Zn2CdHgTeSe3 (Cm)

Zn2CdHgTeSe3 was built from Mg2CdHgSe4 (I-42m) by replacing Mg by Zn, then replacing 25% of the Se by Te in an ordered pattern.

Structure relaxed by HSE06 in the program VASP. Relaxed separately: r2SCAN (VASP) and the machine-learned potential SevenNet-0+D3(BJ).

Computing times, on virtual CPUs of a shared Intel Xeon server
Method | k-points | One run
HSE06 (VASP) | 3×3×3 | 5.1 min on 16 CPUs
r2SCAN (VASP) | 6×6×6 | 4.2 min on 16 CPUs
SevenNet-0+D3(BJ) | n/a | under 1 s on 1 CPU
One run is the wall time to compute the 8-atom cell from scratch, at fixed geometry with those k-points, plus any analysis of its bands, orbitals and charges, which differs between methods. Semilocal runs correct the energies, forces and stresses of HSE06 (VASP) for a coarse k-mesh, and a single run's time leaves them out.

Spin-orbit coupling is left out of the properties listed below, though the crystal holds Hg and Te. The HSE06 k-mesh is coarse, which can put its gap about 0.05 eV off.

The crystal is monoclinic (Cm). Its primitive cell in extended XYZ format, in Å:
8
Lattice="-2.9933 2.9933 6.0822 2.9955 -2.9955 6.0844 3.0146 3.0168 -6.0833" pbc="T T T"
Zn 3.091 0.073 2.995
Zn -0.052 2.919 2.993
Te 1.483 -1.483 4.424
Se 1.519 1.5 1.656
Se -1.488 1.488 4.416
Se 1.517 1.495 7.739
Cd -0.069 0.069 6.157
Hg -2.959 2.959 6.119

Band gap (eV): HSE06 gives 1.22, r2SCAN gives 0.75
Formation energy (eV/atom): HSE06 gives −0.632, r2SCAN gives −0.597, SevenNet-0+D3(BJ) gives −0.455
Volume per atom (Å³): HSE06 gives 27.47, r2SCAN gives 27.24, SevenNet-0+D3(BJ) gives 27.15
Bulk modulus (GPa): SevenNet-0+D3(BJ) gives 52
Harmonic-mean electron mass (m_e): r2SCAN gives 0.076

In HSE06 the gap is direct; the valence edge is mainly Se p and Te p. PBEsol in the program VASP disagrees on the band gap, giving 0.26 eV. Local-orbital PBEsol+D3 in the program SIESTA disagrees on the band gap, giving 0.36 eV.

At 0 K, SevenNet-0+D3(BJ) finds no imaginary vibration in a supercell of 64 atoms. Its HSE06 energy of mixing from Zn2CdHgSe4 and Zn2CdHgTe4 in the I-42m structure is +10 meV/atom.